Relaxed structures: LiTaO3

Shear strain was applied to LiTaO3 between [11-20] and [0001]. The strain is the decrease of the right angle between them, in hundredths of a radian. Only the atoms relaxed in the strained cells.

LiTaO3 (R-3), +1.8% shear strain between [11-20] and [0001], relaxed in PBE (Quantum ESPRESSO):
{"group": "P-1", "cell": {"a": 5.246, "b": 5.246, "c": 5.65, "alpha": 62.83, "beta": 89.56, "gamma": 60.0}, "sites": [["Li", "2i", 0.3638, 0.2784, 0.0778], ["O", "2i", 0.048, 0.1646, 0.2704], ["O", "2i", 0.2093, 0.2289, 0.73], ["O", "2i", 0.4417, 0.5166, 0.2684], ["Ta", "2i", 0.1488, 0.7029, 0.445]]}

LiTaO3 (R-3), +3.6% shear strain between [11-20] and [0001], relaxed in PBE (Quantum ESPRESSO):
{"group": "P-1", "cell": {"a": 5.246, "b": 5.246, "c": 5.61, "alpha": 89.12, "beta": 63.12, "gamma": 60.01}, "sites": [["Li", "2i", 0.2743, 0.3688, 0.079], ["O", "2i", 0.1603, 0.0528, 0.2712], ["O", "2i", 0.2316, 0.2065, 0.7294], ["O", "2i", 0.485, 0.555, 0.7326], ["Ta", "2i", 0.2978, 0.8506, 0.5547]]}

LiTaO3 (R-3), +5.4% shear strain between [11-20] and [0001], relaxed in PBE (Quantum ESPRESSO):
{"group": "P-1", "cell": {"a": 5.247, "b": 5.247, "c": 5.571, "alpha": 63.41, "beta": 88.67, "gamma": 60.02}, "sites": [["Li", "2i", 0.3744, 0.2697, 0.0809], ["O", "2i", 0.0578, 0.1559, 0.2722], ["O", "2i", 0.2038, 0.2341, 0.7288], ["O", "2i", 0.4483, 0.5133, 0.2663], ["Ta", "2i", 0.15, 0.7015, 0.4458]]}
